Relaxed structures: Mo2VReTe8

The amount of Br in Mo2VReTe8 was varied, by putting it in place of one Te atom (next to 2 Mo and 1 Re) in cells of 24 and 12 atoms. In each cell the atoms and the lattice relaxed.

Mo2VReTe8 (Pmm2), spin-polarized, relaxed in rVV10:
{"group": "Pmm2", "cell": {"a": 3.622, "b": 13.927, "c": 6.265}, "sites": [["Mo", "1a", 0, 0, 0.6673], ["Mo", "1b", 0, 0.5, 0.3171], ["Re", "1d", 0.5, 0.5, 0.8533], ["Te", "2g", 0, 0.1262, 0.3267], ["Te", "2g", 0, 0.3762, 0.6706], ["Te", "2h", 0.5, 0.129, 0.8341], ["Te", "2h", 0.5, 0.3657, 0.169], ["V", "1c", 0.5, 0, 0.1616]]}

Br substituting for Te (next to 2 Mo and 1 Re) in Mo2VReTe8 (Pmm2), 6.25% Br, spin-polarized, relaxed in r2SCAN+rVV10:
24
Lattice="-3.4965 -0.007 -6.2093 3.4965 -0.007 -6.2093 0 -14.2058 -0.016" pbc="T T T"
Mo -0.162 -7.131 -10.68
Te 0.005 -12.453 -10.392
Te -0.004 -1.752 -10.371
Mo -0.014 -14.203 -8.285
Te -0.023 -8.72 -8.309
Te -0.029 -5.558 -8.317
Te -1.748 -12.402 -7.251
Te 1.748 -12.419 -7.273
Te -1.748 -1.8 -7.237
Te 1.748 -1.78 -7.249
Re -1.748 -7.132 -6.901
Re 1.748 -7.128 -6.882
V -1.748 -14.207 -5.224
V 1.748 -14.195 -5.223
Te 1.748 -9.194 -5.207
Te 1.748 -5.084 -5.183
Br -1.748 -8.89 -5.088
Te -1.748 -5.222 -5.077
Mo 0.162 -7.124 -4.471
Te -0.005 -12.446 -4.182
Te 0.004 -1.746 -4.162
Mo 0.014 -14.196 -2.076
Te 0.023 -8.713 -2.1
Te 0.029 -5.551 -2.108

Br substituting for Te (next to 2 Mo and 1 Re) in Mo2VReTe8 (Pmm2), 6.25% Br, spin-polarized, relaxed in rVV10:
24
Lattice="-3.5291 -0.0051 -6.3099 3.5291 -0.0051 -6.3099 0 -14.2207 -0.012" pbc="T T T"
Mo -0.123 -7.135 -10.859
Te 0.006 -12.447 -10.554
Te -0.003 -1.765 -10.537
Te -0.02 -8.756 -8.45
Te -0.027 -5.533 -8.456
Mo -0.018 -14.214 -8.407
Te -1.765 -12.376 -7.352
Te 1.765 -12.399 -7.374
Te 1.765 -1.809 -7.355
Te -1.765 -1.835 -7.343
Re -1.765 -7.136 -7.003
Re 1.765 -7.134 -6.979
V -1.765 -14.22 -5.318
V 1.765 -14.209 -5.313
Te 1.765 -9.23 -5.273
Br -1.765 -8.973 -5.192
Te -1.765 -5.159 -5.187
Te 1.765 -5.06 -5.25
Mo 0.123 -7.13 -4.549
Te -0.006 -12.442 -4.244
Te 0.003 -1.76 -4.228
Mo 0.018 -14.209 -2.097
Te 0.02 -8.751 -2.141
Te 0.027 -5.528 -2.146

Br substituting for Te (next to 2 Mo and 1 Re) in Mo2VReTe8 (Pmm2), 12.5% Br, spin-polarized, relaxed in r2SCAN+rVV10:
12
Lattice="-3.4879 0 0 0 -0.0089 -6.1779 0 -14.1198 -0.0202" pbc="T T T"
V -1.744 -14.102 -5.191
Br -1.744 -9.018 -5.164
Te -1.744 -5.126 -5.094
Mo 0 -7.088 -4.478
Te 0 -12.34 -4.159
Te 0 -1.734 -4.13
Mo 0 -14.093 -2.06
Te 0 -8.678 -2.101
Te 0 -5.546 -2.101
Te -1.744 -12.298 -1.04
Te -1.744 -1.77 -1.018
Re -1.744 -7.1 -0.673

Br substituting for Te (next to 2 Mo and 1 Re) in Mo2VReTe8 (Pmm2), 12.5% Br, spin-polarized, relaxed in rVV10:
12
Lattice="-3.5193 0 0 0 -0.0074 -6.282 0 -14.15 -0.0172" pbc="T T T"
V -1.76 -14.13 -5.289
Br -1.76 -9.084 -5.245
Te -1.76 -5.093 -5.181
Mo 0 -7.101 -4.554
Te 0 -12.35 -4.224
Te 0 -1.747 -4.2
Mo 0 -14.12 -2.084
Te 0 -8.731 -2.148
Te 0 -5.528 -2.143
Te -1.76 -12.291 -1.043
Te -1.76 -1.804 -1.026
Re -1.76 -7.116 -0.676
